Trigonal CdZrCSe from first principles

CdZrCSe was built from MgZrCSe (P3m1; itself made from InN by substitution) by replacing Mg by Cd.

Method
VASP relaxed the cell in PBE, with PBE PAW potentials (C, Se, Zr_sv, Cd), a 520 eV cutoff, Gaussian smearing of 0.02 eV. That geometry also served for G0W0@LDA (ABINIT). A copy was also relaxed with r2SCAN+SOC (our DFT code).

Computing times, on virtual CPUs of a shared Intel Xeon (Granite Rapids) server
Method | k-points | One run
PBE (VASP) | 9×9×5 | not given
r2SCAN+SOC (our DFT code) | 9×9×5 | 2 min on 2 CPUs
HSE06@PBE (GPAW) | 5×5×3 | not given
G0W0@LDA (ABINIT) | 4×4×2 | not given
One run is the wall time to compute the 4-atom cell from scratch, at fixed geometry with those k-points, plus any analysis of its bands, orbitals and charges, which differs between methods.

The G0W0@LDA gap is rough, as its k-mesh is coarse. The formation energy's elemental references include diamond-cubic C.

Properties
Property | Method and value
Band gap (eV) | PBE gives 0.93, G0W0@LDA gives 1.50, r2SCAN+SOC gives 1.03
Formation energy (eV/atom) | PBE gives 0.033, r2SCAN+SOC gives −0.091
Volume per atom (Å³) | PBE gives 23.41, r2SCAN+SOC gives 22.85
Harmonic-mean electron mass (m_e) | PBE gives 3.567
Highest TO phonon at Γ (cm⁻¹) | PBE gives 736

In PBE the gap is indirect; the valence edge is mainly Zr d and C p; the conduction edge is mainly Zr d. The machine-learned potential PET-OMAD-S+D3(BJ) disagrees on the formation energy, giving 0.227 eV/atom.

Stability
At 0 K, PBE finds no imaginary vibration at the zone centre. In PBE it is unstable against its elements.

Structure
The crystal is trigonal (P3m1). Its primitive cell in extended XYZ format, in Å:
4
Lattice="4.0412 0 0 -2.0206 3.4998 0 0 0 6.6214" pbc="T T T"
C 2.021 1.167 2.476
Cd 0 0 2.813
Se 0 0 5.851
Zr 2.021 1.167 0.514

Zr has 1 C at 1.96 and 3 Se at 2.66 Å; Cd has 3 C at 2.36 Å.